Tetragonal Zr3ScCd4 from first principles

Zr3ScCd4 was modelled from ZrAu (P4/nmm) by replacing 25% of the Zr by Sc in an ordered pattern, then replacing Au by Cd.

Method
The geometry is from r2SCAN (our DFT code, 500 eV cutoff) under symmetry constraints. Values from the hybrid HSE06 (our DFT code), PBEsol (our DFT code) and the hybrid HISS+SOC (our DFT code) follow a separate relaxation.

Computing times, on virtual CPUs of a shared AMD EPYC server
Method | k-points | One run
r2SCAN (our DFT code) | 8×8×8 | 98 s on 1 CPU
PBEsol (our DFT code) | 8×8×8 | 59 s on 1 CPU
OFR2 (VASP) | 8×8×8 | not given
r2SCAN+SOC (our DFT code) | 8×8×8 | 2.6 min on 8 CPUs
HSE06 (our DFT code) | 7×7×7 | 58 s on 12 CPUs
HISS+SOC (our DFT code) | 7×7×7 | 7.4 min on 16 CPUs
One run is the wall time to compute the 8-atom cell from scratch, at fixed geometry with those k-points, plus any analysis of its bands, orbitals and charges, which differs between methods.

The cell's proportions changed by 51% as it relaxed. HSE06 tends to make a metal's bands too wide and its moments too large, so a GGA is often nearer to measurement. HISS+SOC tends to make a metal's bands too wide and its moments too large, so a GGA is often nearer to measurement. HISS is a doubly range-separated hybrid on PBE, with exact exchange only at middle range. The density of states is a broadened average over interpolated bands, and can be 20% or more from the value at the Fermi level itself.

Structure
{"space_group": "I4mm (No. 107)", "abc_angstrom": [4.563, 4.563, 16.898], "angles": [90, 90, 90], "sites": [["Sc", "2a", 0, 0, 0.8163], ["Zr", "2a", 0, 0, 0.3133], ["Zr", "4b", 0, 0.5, 0.1861], ["Cd", "2a", 0, 0, 0.0579], ["Cd", "2a", 0, 0, 0.5566], ["Cd", "4b", 0, 0.5, 0.4418]]}

Properties
Property | Method and value
Formation energy (eV/atom) | r2SCAN gives −0.172, HSE06 gives −0.183, PBEsol gives −0.168
Volume per atom (Å³) | r2SCAN gives 21.98, HSE06 gives 22.20, PBEsol gives 21.20, HISS+SOC gives 22.14
Bulk modulus (GPa) | HSE06 gives 79, PBEsol gives 85
Density of states at E_F (states/eV per atom) | r2SCAN gives 0.51, HSE06 gives 0.40, PBEsol gives 0.57, HISS+SOC gives 0.31
Shear modulus (GPa) | HSE06 gives 43, PBEsol gives 39
Debye temperature from elasticity (K) | HSE06 gives 289, PBEsol gives 273
Highest phonon at Γ (cm⁻¹) | r2SCAN gives 227, HSE06 gives 234, PBEsol gives 229

It has no band gap in r2SCAN. It has none in HSE06 or HISS+SOC either.

Stability
At 0 K, r2SCAN finds no imaginary vibration at the zone centre.